Tetragonal Sr2Ir3CuGa4 from first principles

The starting structure is a calculated one from the Alexandria database (agm004528659).

Method
We optimised the atoms and lattice with plane-wave r2SCAN in our DFT code, keeping the symmetry. For comparison we relaxed it with PBEsol (our DFT code), the machine-learned potential PET-MAD-S 1.6 and the hybrid HSE06 (our DFT code).

Computing times, on virtual CPUs of a shared AMD EPYC server
Method | k-points | One run
r2SCAN (our DFT code) | 8×8×3 | 1.7 min on 1 CPU
r2SCAN (GPAW) | 8×8×3 | not given
PBEsol (our DFT code) | 8×8×3 | 64 s on 1 CPU
r2SCAN+SOC (our DFT code) | 8×8×3 | 1.9 min on 2 CPUs
OFR2 (VASP) | 8×8×3 | not given
HSE06 (our DFT code) | 8×8×3 | 73 s on 8 CPUs
PET-MAD-S 1.6 | n/a | under 1 s on 1 CPU
One run is the wall time to compute the 10-atom cell from scratch, at fixed geometry with those k-points, plus any analysis of its bands, orbitals and charges, which differs between methods.

HSE06 tends to make a metal's bands too wide and its moments too large, so a GGA is often nearer to measurement. The density of states is a broadened average over interpolated bands, and can be 20% or more from the value at the Fermi level itself.

Structure
The crystal is tetragonal (P-4m2). Its primitive cell in POSCAR format:
Sr2Ir3CuGa4
1.0
0 -4.2954 0
4.2954 0 0
0 0 10.2813
Cu Ga Sr Ir
1 4 2 3
Direct
0.5 0.5 0
0.5 0.5 0.5
0 0 0.5
0.5 0 0.8758
0 0.5 0.1242
0.5 0 0.2482
0 0.5 0.7518
0 0 0
0.5 0 0.6298
0 0.5 0.3702

Stability
At 0 K, PBEsol finds no imaginary vibration at the zone centre.

Properties
Property | Method and value
Formation energy (eV/atom) | r2SCAN gives −0.547, PBEsol gives −0.459, PET-MAD-S 1.6 gives −0.556, HSE06 gives −0.530
Bulk modulus (GPa) | PBEsol gives 110, PET-MAD-S 1.6 gives 104
Density of states within 0.4 eV of E_F (states/eV per atom) | r2SCAN gives 0.43, PBEsol gives 0.45, HSE06 gives 0.36